Fe6SiGe2 (P-62m)

The starting structure is a calculated one from the Open Quantum Materials Database.

How was it computed?
The geometry is from PBEsol (VASP, 500 eV cutoff) under symmetry constraints. Values from the machine-learned potential PET-OMat-S and SCAN (GPAW) follow a separate relaxation.

Computing times, on virtual CPUs of a shared Intel Xeon server
Method | k-points | One run
PBEsol (VASP) | 6×6×10 | not given
SCAN (GPAW) | 6×6×10 | 3.8 min on 8 CPUs
TASK (VASP) | 6×6×10 | not given
PET-OMat-S | n/a | under 1 s on 1 CPU
PBEsol+DMFT (w2dynamics) | 16×8×8 | not given
One run is the wall time to compute the 9-atom cell from scratch, at fixed geometry with those k-points, plus any analysis of its bands, orbitals and charges, which differs between methods. DMFT's k-points and times are for primitive cells, which can have fewer atoms, and one run covers its bands and all the iterations of its loop.

The anisotropy is the energy with the spins across an axis, as a mean over such directions, less that with them along it. Here that axis is the crystal's main axis of symmetry. It is the spin-orbit part alone, with no dipolar or shape energy, for a perfectly ordered crystal at 0 K, from the magnetic force theorem on a finer k-mesh than the one listed (in the first method, 12×12×22). In tests on 17 metals, PBEsol gave the measured sign for 16, but came within a factor of two for only 10. The spins were started parallel, and another order may lie lower.

Where are the atoms?
The crystal is hexagonal, P-62m (No. 189), with a = 6.443 Å, c = 2.939 Å. Its sites are Si 1b (0, 0, 1/2); Fe 3f (0, 0.2694, 0), 3g (0, 0.6190, 1/2); Ge 2c (1/3, 2/3, 0).

What does the calculation predict?
Property | PBEsol | PET-OMat-S | SCAN
Formation energy (eV/atom) | −0.233 | −0.166 | −0.183
Spin moment per atom (μB) | 1.32 | n/a | 1.45
Volume per atom (Å³) | 11.74 | 12.33 | 12.01
Magnetocrystalline anisotropy (positive for an easy axis), in meV/atom | −0.025 | n/a | n/a

It has no band gap in PBEsol, and the states at the Fermi level are mainly Fe d. Dynamical mean-field theory (PBEsol+DMFT in w2dynamics; U = 6.6 eV and J = 0.82 eV on Fe d) describes the paramagnet at 600 K. Such results depend on U and J. The paramagnet is a metal whose quasiparticles are damped, so its mass enhancement is rough. It has a mass enhancement of 3.5 and unscreened d moments of up to 1.7 μB.

What is known of its stability?
At 0 K, PET-OMat-S finds no imaginary vibration in a supercell of 18 atoms.